Computed properties of Pb4HgS5 (I-4m2)

Pb4HgS5 was derived from Cd4HgS5 (I-4m2; itself made from CdS by substitution) by replacing Cd by Pb.

How was it computed?
VASP relaxed the cell in PBE, with PBE PAW potentials (S, Hg, Pb_d), a 450 eV cutoff, Gaussian smearing of 0.02 eV. That geometry also served for the hybrid PBE0 (VASP). A copy was also relaxed with the machine-learned potential MACE-MPA-0.

Computing times, on virtual CPUs of a shared server
Method | k-points | One run
PBE (VASP) | 6×6×6 | 5.6 min on 1 CPU
TPSS (VASP) | 6×6×6 | 3.6 min on 6 CPUs
PBE0 (VASP) | 3×3×3 | 4.1 min on 12 CPUs
MACE-MPA-0 | n/a | under 1 s on 1 CPU
One run is the wall time to compute the 10-atom cell from scratch, at fixed geometry with those k-points, plus any analysis of its bands, orbitals and charges, which differs between methods.

A machine-learned potential finds that this structure, once disturbed, distorts and gains at least 136 meV per atom. The PBE0 k-mesh misses a band edge, which was reached by a step of 0.39 eV along the PBE bands. Spin-orbit coupling is left out of the properties listed below, though the crystal holds Hg and Pb. The formation energy's elemental references include the S8 molecule.

Where are the atoms?
{"space_group": "I-4m2 (No. 119)", "abc_angstrom": [4.562, 4.562, 33.147], "angles": [90, 90, 90], "sites": [["S", "2c", 0, 0.5, 0.25], ["S", "4f", 0.5, 0, 0.145], ["S", "4f", 0, 0.5, 0.0401], ["Pb", "4e", 0, 0, 0.0921], ["Pb", "4e", 0, 0, 0.3026], ["Hg", "2b", 0, 0, 0.5]]}

What is known of its stability?
At 0 K, local-orbital LDA in the program SIESTA finds it unstable, with imaginary vibration at the zone centre (down to 40i cm⁻¹).

What does the calculation predict?
Method | Band gap (eV) | Formation energy (eV/atom) | Volume per atom (Å³) | Highest TO phonon at Γ (cm⁻¹)
PBE | 1.00 | −0.303 | 34.50 | n/a
PBE0 | 2.21 | n/a | n/a | n/a
MACE-MPA-0 | n/a | −0.298 | 34.75 | 214

In PBE the gap is nearly direct; the valence edge is mainly S p; the conduction edge is mainly Pb p.